Relaxed structures: ZrVSnSe6

Sheets with different numbers of layers were taken from layered ZrVSnSe6, stacked as in the bulk. Each sheet stands free in vacuum, and its atoms and in-plane lattice relaxed.

ZrVSnSe6 (Cm), spin-polarized, relaxed in rVV10:
{"group": "Cm", "cell": {"a": 13.782, "b": 3.748, "c": 8.889, "beta": 103.4}, "sites": [["Se", "2a", 0.0387, 0.5, 0.7989], ["Se", "2a", 0.1286, 0, 0.5065], ["Se", "2a", 0.2059, 0, 0.154], ["Se", "2a", 0.3082, 0.5, 0.8873], ["Se", "2a", 0.3485, 0.5, 0.4554], ["Se", "2a", 0.4735, 0, 0.205], ["Sn", "2a", 0.3259, 0, 0.669], ["V", "2a", 0.1574, 0.5, 0.3207], ["Zr", "2a", 0.0134, 0, 0.0031]]}

A sheet of ZrVSnSe6 (Cm), 1 layer, spin-polarized, relaxed in r2SCAN+D3(BJ):
9
Lattice="9.8894 0.0138 0 -0.6781 3.5852 0 0 0 16.3048" pbc="T T F"
Se 2.022 0.382 6.487
Se 8.389 1.587 6.583
Se 5.14 2.829 6.65
Sn 2.887 2.403 8.008
V 6.463 1.222 8.176
Zr 9.116 3.581 8.211
Se 4.365 0.826 9.592
Se 6.956 3.172 9.71
Se 0.72 1.993 9.752

A sheet of ZrVSnSe6 (Cm), 1 layer, spin-polarized, relaxed in rVV10:
9
Lattice="10.0356 0.0187 0 -0.6864 3.6291 0 0 0 16.3048" pbc="T T F"
Se 1.981 0.375 6.434
Se 8.506 1.609 6.578
Se 5.266 2.875 6.624
Sn 2.929 2.433 7.958
V 6.573 1.243 8.197
Zr 9.247 3.629 8.24
Se 4.476 0.847 9.602
Se 7.051 3.213 9.747
Se 0.717 2.015 9.789

A sheet of ZrVSnSe6 (Cm), 2 layers, spin-polarized, relaxed in r2SCAN+D3(BJ):
18
Lattice="9.8693 -0.0028 0 -0.6828 3.6099 0 0 0 22.3173" pbc="T T F"
Se 2.012 0.381 6.422
Se 8.34 1.577 6.54
Se 5.124 2.839 6.619
Sn 2.861 2.411 7.94
Zr 9.081 3.587 8.141
V 6.427 1.216 8.171
Se 4.331 0.819 9.538
Se 0.709 2.004 9.675
Se 6.94 3.182 9.664
Se 8.322 1.574 12.616
Se 4.876 2.792 12.646
Se 2.236 0.423 12.697
V 2.918 2.421 14.097
Sn 9.177 3.605 14.141
Zr 6.215 1.176 14.335
Se 0.81 2.023 15.64
Se 3.984 0.754 15.694
Se 6.996 3.193 15.871

A sheet of ZrVSnSe6 (Cm), 2 layers, spin-polarized, relaxed in rVV10:
18
Lattice="10.0419 0.005 0 -0.6918 3.6578 0 0 0 22.3173" pbc="T T F"
Se 1.973 0.373 6.388
Se 8.465 1.601 6.548
Se 5.254 2.888 6.621
Sn 2.901 2.443 7.913
V 6.542 1.237 8.215
Zr 9.227 3.64 8.174
Se 4.459 0.843 9.579
Se 0.693 2.025 9.726
Se 7.058 3.229 9.72
Se 2.317 0.438 12.632
Se 8.41 1.591 12.573
Se 4.978 2.836 12.614
V 3.006 2.463 14.048
Sn 0.002 0 14.106
Zr 6.322 1.196 14.368
Se 0.883 2.061 15.627
Se 4.04 0.764 15.694
Se 7.106 3.238 15.903
